Relaxed structures: PtPd2NiSi4

One point defect at a time was put into PtPd2NiSi4: Pt vacancy (site 1 of 2); Pd-on-Pt antisite (site 1 of 2); Pd-on-Pt antisite (site 2 of 2). The perfect cell has 32 atoms. Its lattice was held, and the atoms relaxed.

PtPd2NiSi4 (Pm), relaxed in PBEsol:
{"group": "Pm", "cell": {"a": 8.02, "b": 3.487, "c": 8.039, "beta": 95.01}, "sites": [["Ni", "1a", 0.0943, 0, 0.3994], ["Ni", "1b", 0.4045, 0.5, 0.0986], ["Pd", "1a", 0.5888, 0, 0.907], ["Pd", "1a", 0.9061, 0, 0.0964], ["Pd", "1b", 0.1019, 0.5, 0.91], ["Pd", "1b", 0.9127, 0.5, 0.5954], ["Pt", "1a", 0.3967, 0, 0.5924], ["Pt", "1b", 0.594, 0.5, 0.4011], ["Si", "1a", 0.1198, 0, 0.694], ["Si", "1a", 0.2125, 0, 0.1294], ["Si", "1a", 0.6118, 0, 0.1994], ["Si", "1a", 0.6996, 0, 0.6209], ["Si", "1b", 0.2878, 0.5, 0.3687], ["Si", "1b", 0.377, 0.5, 0.8061], ["Si", "1b", 0.7998, 0.5, 0.88], ["Si", "1b", 0.8929, 0.5, 0.3011]]}

A neutral Pt vacancy (site 1 of 2) in PtPd2NiSi4 (Pm), 32-atom cell, relaxed in PBEsol:
31
Lattice="0 -6.9745 0 8.0183 0 -0.1374 -0.5651 -3.4872 8.019" pbc="T T T"
Pd 7.234 -5.287 0.64
Pd 7.234 -1.687 0.64
Ni 3.158 -3.487 0.732
Ni 3.194 -6.974 0.77
Si 1.625 -5.244 1.017
Si 1.625 -1.73 1.017
Si 4.76 -5.424 1.61
Si 4.76 -1.55 1.61
Si 7.025 -3.487 2.248
Si 6.717 -6.974 2.339
Si 2.245 -6.974 2.922
Si 2.096 -3.487 2.929
Pt 4.548 -3.487 3.075
Ni 0.539 -5.265 3.185
Ni 0.539 -1.709 3.185
Pd 6.988 -3.487 4.621
Pt 2.876 -8.674 4.671
Pd 6.916 -6.974 4.668
Pt 2.876 -5.275 4.671
Si 5.258 -8.715 4.832
Si 5.258 -5.234 4.832
Si 0.577 -8.704 5.53
Si 0.577 -5.245 5.53
Si 2.609 -6.974 6.427
Si 2.577 -3.487 6.383
Si 5.938 -3.487 6.897
Si 5.9 -6.974 7.027
Pd 4.212 -8.741 7.223
Pd 4.212 -5.208 7.223
Pd 0.305 -6.974 7.255
Pd 0.336 -3.487 7.264

A neutral Pd-on-Pt antisite (site 1 of 2) in PtPd2NiSi4 (Pm), 32-atom cell, relaxed in PBEsol:
32
Lattice="0 -6.9745 0 8.0183 0 -0.1374 -0.5651 -3.4872 8.019" pbc="T T T"
Pd 7.214 -5.236 0.646
Pd 7.214 -1.738 0.646
Ni 3.185 -3.487 0.727
Ni 3.196 -6.974 0.751
Si 1.631 -5.233 1.011
Si 1.631 -1.741 1.011
Si 4.784 -5.251 1.514
Si 4.784 -1.724 1.514
Si 6.982 -6.974 2.298
Si 6.991 -3.487 2.284
Si 2.1 -6.974 2.922
Si 2.102 -3.487 2.915
Pt 4.538 -3.487 3.124
Pd 4.536 -6.974 3.163
Ni 0.53 -5.23 3.19
Ni 0.53 -1.744 3.19
Pd 6.99 -3.487 4.643
Pt 2.848 -8.712 4.691
Pd 6.964 -6.974 4.653
Pt 2.848 -5.237 4.691
Si 5.261 -8.731 4.886
Si 5.261 -5.218 4.886
Si 0.569 -8.716 5.547
Si 0.569 -5.233 5.547
Si 2.572 -6.974 6.409
Si 2.567 -3.487 6.411
Si 5.92 -3.487 6.936
Si 5.91 -6.974 6.958
Pd 4.207 -8.723 7.19
Pd 4.207 -5.226 7.19
Pd 0.301 -6.974 7.276
Pd 0.307 -3.487 7.284

A neutral Pd-on-Pt antisite (site 2 of 2) in PtPd2NiSi4 (Pm), 32-atom cell, relaxed in PBEsol:
32
Lattice="0 -6.9745 0 8.0183 0 -0.1374 -0.5651 -3.4872 8.019" pbc="T T T"
Pd 7.203 -1.744 0.645
Ni 3.189 -6.979 0.739
Pd 7.21 -5.231 0.652
Ni 3.189 -3.483 0.739
Si 1.634 -5.231 1.005
Si 1.623 -1.744 1.016
Si 4.787 -5.231 1.521
Si 4.79 -1.744 1.51
Si 6.987 -6.974 2.291
Si 6.987 -3.487 2.291
Si 2.098 -6.983 2.919
Si 2.098 -3.479 2.919
Pt 4.537 -6.974 3.14
Pt 4.537 -3.488 3.14
Ni 0.541 -5.231 3.187
Ni 0.523 -1.744 3.192
Pd 6.985 -6.972 4.647
Pd 6.985 -3.49 4.647
Pt 2.846 -8.718 4.706
Pd 2.857 -5.231 4.674
Si 5.259 -8.718 4.886
Si 5.26 -5.231 4.878
Si 0.59 -5.231 5.54
Si 0.565 -8.718 5.554
Si 2.568 -6.964 6.418
Si 2.568 -3.497 6.418
Si 5.914 -6.974 6.94
Si 5.914 -3.488 6.94
Pd 4.209 -8.718 7.201
Pd 4.202 -5.231 7.173
Pd 0.299 -6.972 7.287
Pd 0.299 -3.49 7.287
